Relaxed structures: MnFe4

Biaxial strain was applied to MnFe4 in the (001) plane. Positive strain is tensile. Indices refer to the conventional cell of the ordered crystal (C2/m). On the cubic axes of the simpler crystal in which Mn and Fe aren't told apart, (001) is of the type {433}. The atoms and the rest of the lattice relaxed, so that the only stress is the imposed one.

MnFe4 (C2/m), +1.2% biaxial strain in the (001) plane, spin-polarized, relaxed in PBEsol (GPAW):
{"group": "C2/m", "cell": {"a": 11.7, "b": 4.009, "c": 2.393, "beta": 98.43}, "sites": [["Fe", "4i", 0.0994, 0, 0.401], ["Fe", "4i", 0.1992, 0.5, 0.7977], ["Mn", "2b", 0, 0.5, 0]]}

MnFe4 (C2/m), +2.4% biaxial strain in the (001) plane, spin-polarized, relaxed in PBEsol (GPAW):
{"group": "C2/m", "cell": {"a": 11.839, "b": 4.056, "c": 2.38, "beta": 98.92}, "sites": [["Fe", "4i", 0.0993, 0, 0.4008], ["Fe", "4i", 0.1991, 0.5, 0.7978], ["Mn", "2b", 0, 0.5, 0]]}

MnFe4 (C2/m), +3.6% biaxial strain in the (001) plane, spin-polarized, relaxed in PBEsol (GPAW):
{"group": "C2/m", "cell": {"a": 11.978, "b": 4.104, "c": 2.368, "beta": 99.48}, "sites": [["Fe", "4i", 0.0993, 0, 0.4005], ["Fe", "4i", 0.199, 0.5, 0.7981], ["Mn", "2b", 0, 0.5, 0]]}

MnFe4 (C2/m), +3.6% biaxial strain in the (001) plane, other dimensions held, spin-polarized, relaxed in PBEsol (GPAW):
{"group": "C2/m", "cell": {"a": 11.978, "b": 4.104, "c": 2.41, "beta": 98.3}, "sites": [["Fe", "4i", 0.0992, 0, 0.3994], ["Fe", "4i", 0.1989, 0.5, 0.7978], ["Mn", "2b", 0, 0.5, 0]]}
